Relaxed structures: InGaAlN3

In InGaAlN3, one In atom in 8 was replaced by Ti or Pb. All runs used one cell of 48 atoms, in which the atoms and the lattice relaxed.

InGaAlN3 (P63mc), relaxed in r2SCAN+rVV10:
{"group": "P6_3mc", "cell": {"a": 3.259, "c": 16.074}, "sites": [["Al", "2b", "1/3", "2/3", 0.9947], ["Ga", "2b", "1/3", "2/3", 0.3389], ["In", "2b", "1/3", "2/3", 0.6649], ["N", "2b", "1/3", "2/3", 0.2196], ["N", "2b", "1/3", "2/3", 0.5291], ["N", "2b", "1/3", "2/3", 0.8777]]}

Ti substituting for In in InGaAlN3 (P63mc), 1 in 8, spin-polarized, relaxed in r2SCAN:
{"group": "P3m1", "cell": {"a": 6.51, "c": 16.101}, "sites": [["Al", "1a", 0, 0, 0.9955], ["Al", "1c", "2/3", "1/3", 0.494], ["Al", "3d", 0.0003, 0.5001, 0.994], ["Al", "3d", 0.1666, 0.3332, 0.4963], ["Ga", "1a", 0, 0, 0.3387], ["Ga", "1c", "2/3", "1/3", 0.838], ["Ga", "3d", 0.0001, 0.5, 0.3397], ["Ga", "3d", 0.1654, 0.3307, 0.8394], ["In", "1c", "2/3", "1/3", 0.1649], ["In", "3d", 0.0008, 0.5004, 0.6634], ["In", "3d", 0.167, 0.334, 0.1647], ["N", "1a", 0, 0, 0.2196], ["N", "1a", 0, 0, 0.541], ["N", "1a", 0, 0, 0.878], ["N", "1c", "2/3", "1/3", 0.027], ["N", "1c", "2/3", "1/3", 0.3779], ["N", "1c", "2/3", "1/3", 0.7187], ["N", "3d", 0.0002, 0.5001, 0.2204], ["N", "3d", 0.0012, 0.5006, 0.8755], ["N", "3d", 0.1538, 0.3076, 0.7169], ["N", "3d", 0.1657, 0.3313, 0.3796], ["N", "3d", 0.1669, 0.3338, 0.0274], ["N", "3d", 0.5004, 0.0007, 0.5288], ["Ti", "1a", 0, 0, 0.6686]]}

Ti substituting for In in InGaAlN3 (P63mc), 1 in 8, spin-polarized, relaxed in PBEsol:
{"group": "P3m1", "cell": {"a": 6.507, "c": 16.085}, "sites": [["Al", "1a", 0, 0, 0.9957], ["Al", "1c", "2/3", "1/3", 0.4944], ["Al", "3d", 0.0004, 0.5002, 0.9943], ["Al", "3d", 0.1666, 0.3331, 0.4967], ["Ga", "1a", 0, 0, 0.3386], ["Ga", "1c", "2/3", "1/3", 0.8384], ["Ga", "3d", 0.0001, 0.5, 0.3396], ["Ga", "3d", 0.1654, 0.3308, 0.8393], ["In", "1c", "2/3", "1/3", 0.1646], ["In", "3d", 0.0001, 0.5001, 0.6634], ["In", "3d", 0.167, 0.334, 0.1645], ["N", "1a", 0, 0, 0.2194], ["N", "1a", 0, 0, 0.5415], ["N", "1a", 0, 0, 0.8777], ["N", "1c", "2/3", "1/3", 0.0272], ["N", "1c", "2/3", "1/3", 0.3779], ["N", "1c", "2/3", "1/3", 0.7189], ["N", "3d", 0.0002, 0.5001, 0.2202], ["N", "3d", 0.0013, 0.5006, 0.8753], ["N", "3d", 0.1537, 0.3073, 0.7164], ["N", "3d", 0.1657, 0.3314, 0.3795], ["N", "3d", 0.1669, 0.3337, 0.0276], ["N", "3d", 0.5003, 0.0006, 0.5292], ["Ti", "1a", 0, 0, 0.6679]]}

Ti substituting for In in InGaAlN3 (P63mc), 1 in 8, spin-polarized, relaxed in r2SCAN+rVV10:
{"group": "P3m1", "cell": {"a": 6.495, "c": 16.075}, "sites": [["Al", "1a", 0, 0, 0.9955], ["Al", "1c", "2/3", "1/3", 0.494], ["Al", "3d", 0.0003, 0.5001, 0.994], ["Al", "3d", 0.1665, 0.3331, 0.4963], ["Ga", "1a", 0, 0, 0.3386], ["Ga", "1c", "2/3", "1/3", 0.8379], ["Ga", "3d", 0.0001, 0.5001, 0.3397], ["Ga", "3d", 0.1654, 0.3307, 0.8394], ["In", "1c", "2/3", "1/3", 0.1648], ["In", "3d", 0.001, 0.5005, 0.6633], ["In", "3d", 0.167, 0.334, 0.1646], ["N", "1a", 0, 0, 0.2196], ["N", "1a", 0, 0, 0.5409], ["N", "1a", 0, 0, 0.8781], ["N", "1c", "2/3", "1/3", 0.0271], ["N", "1c", "2/3", "1/3", 0.3778], ["N", "1c", "2/3", "1/3", 0.7187], ["N", "3d", 0.0002, 0.5001, 0.2204], ["N", "3d", 0.0011, 0.5006, 0.8755], ["N", "3d", 0.1538, 0.3076, 0.717], ["N", "3d", 0.1657, 0.3313, 0.3796], ["N", "3d", 0.1669, 0.3338, 0.0275], ["N", "3d", 0.5004, 0.0008, 0.5288], ["Ti", "1a", 0, 0, 0.6686]]}

Pb substituting for In in InGaAlN3 (P63mc), 1 in 8, relaxed in r2SCAN:
{"group": "P3m1", "cell": {"a": 6.538, "c": 16.223}, "sites": [["Al", "1a", 0, 0, 0.9958], ["Al", "1c", "2/3", "1/3", 0.4934], ["Al", "3d", 0.1674, 0.3348, 0.4916], ["Al", "3d", 0.5005, 0.0009, 0.9963], ["Ga", "1a", 0, 0, 0.3389], ["Ga", "1c", "2/3", "1/3", 0.8396], ["Ga", "3d", 0.1678, 0.3355, 0.8425], ["Ga", "3d", 0.5, 0, 0.3372], ["In", "1c", "2/3", "1/3", 0.1648], ["In", "3d", 0.1663, 0.3327, 0.1651], ["In", "3d", 0.5002, 0.0004, 0.664], ["N", "1a", 0, 0, 0.2199], ["N", "1a", 0, 0, 0.5186], ["N", "1a", 0, 0, 0.8791], ["N", "1c", "2/3", "1/3", 0.0301], ["N", "1c", "2/3", "1/3", 0.377], ["N", "1c", "2/3", "1/3", 0.7199], ["N", "3d", 0.0006, 0.5003, 0.5284], ["N", "3d", 0.1666, 0.3332, 0.0298], ["N", "3d", 0.1679, 0.3357, 0.3757], ["N", "3d", 0.1716, 0.3432, 0.7235], ["N", "3d", 0.5001, 0.0002, 0.2188], ["N", "3d", 0.5008, 0.0016, 0.88], ["Pb", "1a", 0, 0, 0.6651]]}

Pb substituting for In in InGaAlN3 (P63mc), 1 in 8, relaxed in PBEsol:
{"group": "P3m1", "cell": {"a": 6.538, "c": 16.202}, "sites": [["Al", "1a", 0, 0, 0.996], ["Al", "1c", "2/3", "1/3", 0.4937], ["Al", "3d", 0.1676, 0.3352, 0.4921], ["Al", "3d", 0.5004, 0.0009, 0.9965], ["Ga", "1a", 0, 0, 0.3389], ["Ga", "1c", "2/3", "1/3", 0.8396], ["Ga", "3d", 0.1677, 0.3354, 0.8424], ["Ga", "3d", 0.5, 0.0001, 0.3373], ["In", "1c", "2/3", "1/3", 0.1647], ["In", "3d", 0.1664, 0.3327, 0.1649], ["In", "3d", 0.5003, 0.0006, 0.6638], ["N", "1a", 0, 0, 0.2196], ["N", "1a", 0, 0, 0.5199], ["N", "1a", 0, 0, 0.8788], ["N", "1c", "2/3", "1/3", 0.0302], ["N", "1c", "2/3", "1/3", 0.3768], ["N", "1c", "2/3", "1/3", 0.7197], ["N", "3d", 0.0005, 0.5002, 0.5286], ["N", "3d", 0.1666, 0.3332, 0.0299], ["N", "3d", 0.1677, 0.3354, 0.3757], ["N", "3d", 0.1715, 0.3429, 0.723], ["N", "3d", 0.5001, 0.0001, 0.2186], ["N", "3d", 0.5008, 0.0016, 0.8797], ["Pb", "1a", 0, 0, 0.6648]]}

Pb substituting for In in InGaAlN3 (P63mc), 1 in 8, relaxed in r2SCAN+rVV10:
{"group": "P3m1", "cell": {"a": 6.523, "c": 16.196}, "sites": [["Al", "1a", 0, 0, 0.9958], ["Al", "1c", "2/3", "1/3", 0.4934], ["Al", "3d", 0.1674, 0.3349, 0.4916], ["Al", "3d", 0.5005, 0.0009, 0.9963], ["Ga", "1a", 0, 0, 0.3389], ["Ga", "1c", "2/3", "1/3", 0.8396], ["Ga", "3d", 0.1677, 0.3355, 0.8424], ["Ga", "3d", 0.5, 0.0001, 0.3372], ["In", "1c", "2/3", "1/3", 0.1647], ["In", "3d", 0.1663, 0.3327, 0.165], ["In", "3d", 0.5002, 0.0004, 0.6639], ["N", "1a", 0, 0, 0.2199], ["N", "1a", 0, 0, 0.5187], ["N", "1a", 0, 0, 0.879], ["N", "1c", "2/3", "1/3", 0.0301], ["N", "1c", "2/3", "1/3", 0.377], ["N", "1c", "2/3", "1/3", 0.72], ["N", "3d", 0.0006, 0.5003, 0.5284], ["N", "3d", 0.1666, 0.3332, 0.0298], ["N", "3d", 0.1678, 0.3357, 0.3757], ["N", "3d", 0.1716, 0.3431, 0.7236], ["N", "3d", 0.5001, 0.0002, 0.2188], ["N", "3d", 0.5008, 0.0017, 0.8799], ["Pb", "1a", 0, 0, 0.665]]}
